Relaxed structures: HfTiSn2S8

In HfTiSn2S8, one S atom in 16 (next to 1 Hf and 2 Sn) was replaced by Br or Sb. All runs used one cell of 24 atoms, in which the atoms and the lattice relaxed.

Br substituting for S (next to 1 Hf and 2 Sn) in HfTiSn2S8 (C2/m), 1 in 16, relaxed in PBE (Quantum ESPRESSO):
24
Lattice="0 -7.5805 0 6.5073 3.7903 0.0612 -2.0488 -3.7903 11.6459" pbc="T T T"
S 2.151 -3.79 1.449
S 5.417 -1.747 1.552
S 2.354 0 1.568
S 5.417 1.747 1.552
Ti 4.407 0 2.907
Br 0.176 -7.581 4.167
S 3.363 -5.825 4.382
S -0.115 -3.79 4.356
S 3.363 -1.755 4.382
Hf 2.319 0 5.922
Sn 5.391 -1.813 5.973
Sn 5.391 1.813 5.973
S 1.068 -5.837 7.29
S 1.068 -1.744 7.29
S 4.546 -3.79 7.384
S 4.301 0 7.463
Ti 0.104 -7.581 8.8
S -0.943 -9.333 10.132
S 2.136 -7.581 10.119
S -0.943 -5.828 10.132
S 2.33 -3.79 10.229
Hf -2.037 -7.581 11.633
Sn 1.21 -5.68 11.665
Sn 1.21 -1.9 11.665

Sb substituting for S (next to 1 Hf and 2 Sn) in HfTiSn2S8 (C2/m), 1 in 16, relaxed in PBE (Quantum ESPRESSO):
24
Lattice="0 -7.8625 0 6.3681 3.9313 0.1478 -1.8546 -3.9313 12.0853" pbc="T T T"
Hf 0.029 -3.931 0.068
S 2.244 0 1.408
S 2.112 -3.931 1.53
S 5.227 -1.772 1.755
S 5.227 1.772 1.755
Ti 4.31 0 3.133
Sb 0.992 -7.863 3.512
S -0.285 -3.931 4.335
S 2.73 -6.254 4.522
S 2.73 -1.609 4.522
Sn -0.859 -9.699 6.145
Sn -0.859 -6.026 6.145
Hf 2.518 0 6.556
S 1.208 -6.129 7.738
S 1.208 -1.734 7.738
S 4.604 0 7.738
S 4.492 -3.931 8.039
Ti 0.046 -7.863 9.141
S 2.315 -7.863 10.54
S -0.777 -9.621 10.648
S -0.777 -6.104 10.648
S 2.446 -3.931 10.85
Sn 1.4 -9.676 12.076
Sn 1.4 -6.049 12.076
